K2Sn2Br3I3 (Cmmm)

This crystal was built from Cs2Pb2Br3I3 (Cmmm; itself made from CsPbI3 by substitution) by replacing Pb by Sn, then replacing Cs by K.

How was it computed?
The DFT code relaxed the cell in PBEsol, with the DFT code's soft PAW datasets, plane waves to 420 eV, Gaussian smearing of 0.02 eV. That geometry also served for r2SCAN. A copy was also relaxed with the machine-learned potential PET-OMat-S.

Computing times, on virtual CPUs of a shared Intel Xeon (Granite Rapids) server
Method | k-points | One run
PBEsol | 3×3×5 | 1.7 min on 1 CPU
r2SCAN | 3×3×5 | 53 s on 1 CPU
PET-OMat-S | n/a | under 1 s on 1 CPU
One run is the wall time to compute the 10-atom cell from scratch, at fixed geometry with those k-points, plus any analysis of its bands, orbitals and charges, which differs between methods.

A machine-learned potential finds that this structure, once disturbed, distorts and gains at least 28 meV per atom. Spin-orbit coupling is left out of the properties listed below, though the crystal holds I. The formation energy's elemental references include the Br2 molecule and the I2 molecule.

Where are the atoms?
data_K2Sn2Br3I3
_symmetry_space_group_name_H-M 'Cmmm'
_symmetry_Int_Tables_number 65
_cell_length_a 11.956
_cell_length_b 12.385
_cell_length_c 5.713
_cell_angle_alpha 90
_cell_angle_beta 90
_cell_angle_gamma 90
loop_
_atom_site_label
_atom_site_fract_x
_atom_site_fract_y
_atom_site_fract_z
Br1 0.2874 0 0.5
Br2 0 0.5 0
I1 0 0 0
I2 0.25 0.25 0
K1 0 0.3204 0.5
Sn1 0.2524 0 0

K has 4 Br at 3.38 to 3.62 Å; Sn has 3 Br at 2.89 to 2.96 and 3 I at 3.02 to 3.10 Å.

What does the calculation predict?
Property | PBEsol | PET-OMat-S | r2SCAN
Band gap (eV) | 0.20 | n/a | 0.36
Formation energy (eV/atom) | −1.147 | −1.136 | n/a
Volume per atom (Å³) | 42.29 | 45.20 | n/a

The PBEsol gap is so narrow that the bands may be crossed or inverted.

What is known of its stability?
At 0 K, PET-OMat-S finds it unstable, with imaginary vibration at the zone centre (down to 27i cm⁻¹).